Relaxed structures: TaRh3

In TaRh3, every Rh atom was replaced by Ni, Pt or Au. Each began in the structure of TaRh3, and the atoms and the lattice relaxed within its symmetry.

TaRh3 (Pm-3m), relaxed in WC (GPAW):
{"group": "Pm-3m", "cell": {"a": 3.863}, "sites": [["Rh", "3c", 0, 0.5, 0.5], ["Ta", "1a", 0, 0, 0]]}

TaRh3 (Pm-3m), relaxed in MS2 (VASP):
{"group": "Pm-3m", "cell": {"a": 3.855}, "sites": [["Rh", "3c", 0, 0.5, 0.5], ["Ta", "1a", 0, 0, 0]]}

TaRh3 (Pm-3m), relaxed in mBEEF (VASP):
{"group": "Pm-3m", "cell": {"a": 3.837}, "sites": [["Rh", "3c", 0, 0.5, 0.5], ["Ta", "1a", 0, 0, 0]]}

TaRh3 (Pm-3m), relaxed in sX-LDA (VASP):
{"group": "Pm-3m", "cell": {"a": 3.813}, "sites": [["Rh", "3c", 0, 0.5, 0.5], ["Ta", "1a", 0, 0, 0]]}

TaNi3 (Pm-3m), relaxed in r2SCAN (VASP):
{"group": "Pm-3m", "cell": {"a": 3.65}, "sites": [["Ni", "3c", 0, 0.5, 0.5], ["Ta", "1a", 0, 0, 0]]}

TaNi3 (Pm-3m), relaxed in PBEsol (VASP):
{"group": "Pm-3m", "cell": {"a": 3.635}, "sites": [["Ni", "3c", 0, 0.5, 0.5], ["Ta", "1a", 0, 0, 0]]}

TaNi3 (Pm-3m), relaxed in WC (GPAW):
{"group": "Pm-3m", "cell": {"a": 3.645}, "sites": [["Ni", "3c", 0, 0.5, 0.5], ["Ta", "1a", 0, 0, 0]]}

TaNi3 (Pm-3m), relaxed in MS2 (VASP):
{"group": "Pm-3m", "cell": {"a": 3.626}, "sites": [["Ni", "3c", 0, 0.5, 0.5], ["Ta", "1a", 0, 0, 0]]}

TaNi3 (Pm-3m), relaxed in mBEEF (VASP):
{"group": "Pm-3m", "cell": {"a": 3.624}, "sites": [["Ni", "3c", 0, 0.5, 0.5], ["Ta", "1a", 0, 0, 0]]}

TaNi3 (Pm-3m), relaxed in HSE06 (VASP):
{"group": "Pm-3m", "cell": {"a": 3.642}, "sites": [["Ni", "3c", 0, 0.5, 0.5], ["Ta", "1a", 0, 0, 0]]}

TaPt3 (Pm-3m), relaxed in WC (GPAW):
{"group": "Pm-3m", "cell": {"a": 3.964}, "sites": [["Pt", "3c", 0, 0.5, 0.5], ["Ta", "1a", 0, 0, 0]]}

TaPt3 (Pm-3m), relaxed in MS2 (VASP):
{"group": "Pm-3m", "cell": {"a": 3.943}, "sites": [["Pt", "3c", 0, 0.5, 0.5], ["Ta", "1a", 0, 0, 0]]}

TaPt3 (Pm-3m), relaxed in mBEEF (VASP):
{"group": "Pm-3m", "cell": {"a": 3.92}, "sites": [["Pt", "3c", 0, 0.5, 0.5], ["Ta", "1a", 0, 0, 0]]}

TaPt3 (Pm-3m), relaxed in HSE06 (VASP):
{"group": "Pm-3m", "cell": {"a": 3.96}, "sites": [["Pt", "3c", 0, 0.5, 0.5], ["Ta", "1a", 0, 0, 0]]}

TaAu3 (Pm-3m), unstable to distortion according to a learned potential, relaxed in r2SCAN (VASP):
{"group": "Pm-3m", "cell": {"a": 4.139}, "sites": [["Au", "3c", 0, 0.5, 0.5], ["Ta", "1a", 0, 0, 0]]}

TaAu3 (Pm-3m), unstable to distortion according to a learned potential, relaxed in PBEsol (VASP):
{"group": "Pm-3m", "cell": {"a": 4.104}, "sites": [["Au", "3c", 0, 0.5, 0.5], ["Ta", "1a", 0, 0, 0]]}

TaAu3 (Pm-3m), unstable to distortion according to a learned potential, relaxed in WC (GPAW):
{"group": "Pm-3m", "cell": {"a": 4.127}, "sites": [["Au", "3c", 0, 0.5, 0.5], ["Ta", "1a", 0, 0, 0]]}

TaAu3 (Pm-3m), unstable to distortion according to a learned potential, relaxed in MS2 (VASP):
{"group": "Pm-3m", "cell": {"a": 4.097}, "sites": [["Au", "3c", 0, 0.5, 0.5], ["Ta", "1a", 0, 0, 0]]}

TaAu3 (Pm-3m), unstable to distortion according to a learned potential, relaxed in mBEEF (VASP):
{"group": "Pm-3m", "cell": {"a": 4.088}, "sites": [["Au", "3c", 0, 0.5, 0.5], ["Ta", "1a", 0, 0, 0]]}

TaNi3 (Pm-3m), held on the lattice of TaRh3, spin-polarized, relaxed in r2SCAN (VASP):
{"group": "Pm-3m", "cell": {"a": 3.869}, "sites": [["Ni", "3c", 0, 0.5, 0.5], ["Ta", "1a", 0, 0, 0]]}

TaNi3 (Pm-3m), held on the lattice of TaRh3, spin-polarized, relaxed in PBEsol (VASP):
{"group": "Pm-3m", "cell": {"a": 3.846}, "sites": [["Ni", "3c", 0, 0.5, 0.5], ["Ta", "1a", 0, 0, 0]]}

TaNi3 (Pm-3m), held on the lattice of TaRh3, spin-polarized, relaxed in WC (GPAW) (doubtful):
{"group": "Pm-3m", "cell": {"a": 3.863}, "sites": [["Ni", "3c", 0, 0.5, 0.5], ["Ta", "1a", 0, 0, 0]]}

TaNi3 (Pm-3m), held on the lattice of TaRh3, spin-polarized, relaxed in MS2 (VASP):
{"group": "Pm-3m", "cell": {"a": 3.855}, "sites": [["Ni", "3c", 0, 0.5, 0.5], ["Ta", "1a", 0, 0, 0]]}

TaNi3 (Pm-3m), held on the lattice of TaRh3, spin-polarized, relaxed in mBEEF (VASP):
{"group": "Pm-3m", "cell": {"a": 3.837}, "sites": [["Ni", "3c", 0, 0.5, 0.5], ["Ta", "1a", 0, 0, 0]]}
